Relaxed structures: FeBO3

In FeBO3, one Fe atom in 8 was replaced by Co or Zn. All runs used one cell of 40 atoms, in which the atoms and the lattice relaxed.

FeBO3 (started in R-3c), spin-polarized, relaxed in N12 (VASP):
{"group": "R-3", "cell": {"a": 4.576, "c": 14.258}, "sites": [["B", "6c", 0, 0, 0.2499], ["Fe", "3a", 0, 0, 0], ["Fe", "3b", 0, 0, 0.5], ["O", "18f", 0.0002, 0.2985, 0.7501]]}

FeBO3 (R-3c), spin-polarized, relaxed in PBEsol+U (our DFT code):
{"group": "R-3c", "cell": {"a": 4.638, "c": 14.479}, "sites": [["B", "6a", 0, 0, 0.25], ["Fe", "6b", 0, 0, 0], ["O", "18e", 0, 0.2978, 0.25]]}

FeBO3 (started in R-3c), spin-polarized, relaxed in r2SCAN+rVV10 (our DFT code):
{"group": "R-3", "cell": {"a": 4.617, "c": 14.411}, "sites": [["B", "6c", 0, 0, 0.25], ["Fe", "3a", 0, 0, 0], ["Fe", "3b", 0, 0, 0.5], ["O", "18f", 0, 0.2983, 0.25]]}

Co substituting for Fe in FeBO3 (R-3c), 1 in 8, spin-polarized, relaxed in r2SCAN (our DFT code):
{"group": "R-3", "cell": {"a": 9.237, "c": 14.459}, "sites": [["B", "6c", 0, 0, 0.2498], ["B", "18f", 0.001, 0.5006, 0.7499], ["Co", "3a", 0, 0, 0], ["Fe", "3b", 0, 0, 0.5], ["Fe", "9d", 0, 0.5, 0.5], ["Fe", "9e", 0, 0.5, 0], ["O", "18f", 0.0001, 0.1491, 0.25], ["O", "18f", 0.0005, 0.3513, 0.7499], ["O", "18f", 0.017, 0.8335, 0.0834], ["O", "18f", 0.018, 0.1849, 0.5832]]}

Co substituting for Fe in FeBO3 (R-3c), 1 in 8, spin-polarized, relaxed in PBEsol (VASP) (doubtful):
{"group": "R-3", "cell": {"a": 9.183, "c": 14.234}, "sites": [["B", "6c", 0, 0, 0.2493], ["B", "18f", 0.0043, 0.5001, 0.7473], ["Co", "3a", 0, 0, 0], ["Fe", "3b", 0, 0, 0.5], ["Fe", "9d", 0, 0.5, 0.5], ["Fe", "9e", 0, 0.5, 0], ["O", "18f", 0.0005, 0.3477, 0.7505], ["O", "18f", 0.0011, 0.1509, 0.2494], ["O", "18f", 0.0162, 0.8383, 0.0779], ["O", "18f", 0.0197, 0.1873, 0.5834]]}

Co substituting for Fe in FeBO3 (R-3c), 1 in 8, spin-polarized, relaxed in r2SCAN+rVV10 (our DFT code):
{"group": "R-3", "cell": {"a": 9.223, "c": 14.382}, "sites": [["B", "6c", 0, 0, 0.2498], ["B", "18f", 0.001, 0.5006, 0.7499], ["Co", "3a", 0, 0, 0], ["Fe", "3b", 0, 0, 0.5], ["Fe", "9d", 0, 0.5, 0.5], ["Fe", "9e", 0, 0.5, 0], ["O", "18f", 0.0001, 0.1493, 0.25], ["O", "18f", 0.0005, 0.3511, 0.7499], ["O", "18f", 0.0167, 0.8335, 0.0834], ["O", "18f", 0.0178, 0.1847, 0.5833]]}

Zn substituting for Fe in FeBO3 (R-3c), 1 in 8, spin-polarized, relaxed in r2SCAN (our DFT code):
{"group": "R-3", "cell": {"a": 9.241, "c": 14.503}, "sites": [["B", "6c", 0, 0, 0.2499], ["B", "18f", 0.0001, 0.5024, 0.7515], ["Fe", "3b", 0, 0, 0.5], ["Fe", "9d", 0, 0.5, 0.5], ["Fe", "9e", 0, 0.5, 0], ["O", "18f", 0.0004, 0.8512, 0.7495], ["O", "18f", 0.0017, 0.354, 0.7494], ["O", "18f", 0.0148, 0.8283, 0.088], ["O", "18f", 0.0161, 0.183, 0.5831], ["Zn", "3a", 0, 0, 0]]}

Zn substituting for Fe in FeBO3 (R-3c), 1 in 8, spin-polarized, relaxed in PBEsol (VASP):
{"group": "R-3", "cell": {"a": 9.218, "c": 14.332}, "sites": [["B", "6c", 0, 0, 0.2497], ["B", "18f", 0.0006, 0.4977, 0.2483], ["Fe", "3b", 0, 0, 0.5], ["Fe", "9d", 0, 0.5, 0.5], ["Fe", "9e", 0, 0.5, 0], ["O", "18f", 0.0005, 0.8502, 0.7497], ["O", "18f", 0.0015, 0.353, 0.7493], ["O", "18f", 0.0138, 0.8275, 0.0884], ["O", "18f", 0.0146, 0.1812, 0.5833], ["Zn", "3a", 0, 0, 0]]}

Zn substituting for Fe in FeBO3 (R-3c), 1 in 8, spin-polarized, relaxed in r2SCAN+rVV10 (our DFT code):
{"group": "R-3", "cell": {"a": 9.225, "c": 14.423}, "sites": [["B", "6c", 0, 0, 0.2498], ["B", "18f", 0.0001, 0.5024, 0.7514], ["Fe", "3b", 0, 0, 0.5], ["Fe", "9d", 0, 0.5, 0.5], ["Fe", "9e", 0, 0.5, 0], ["O", "18f", 0.0005, 0.851, 0.7496], ["O", "18f", 0.0016, 0.3537, 0.7494], ["O", "18f", 0.0145, 0.8285, 0.0878], ["O", "18f", 0.016, 0.1828, 0.5831], ["Zn", "3a", 0, 0, 0]]}
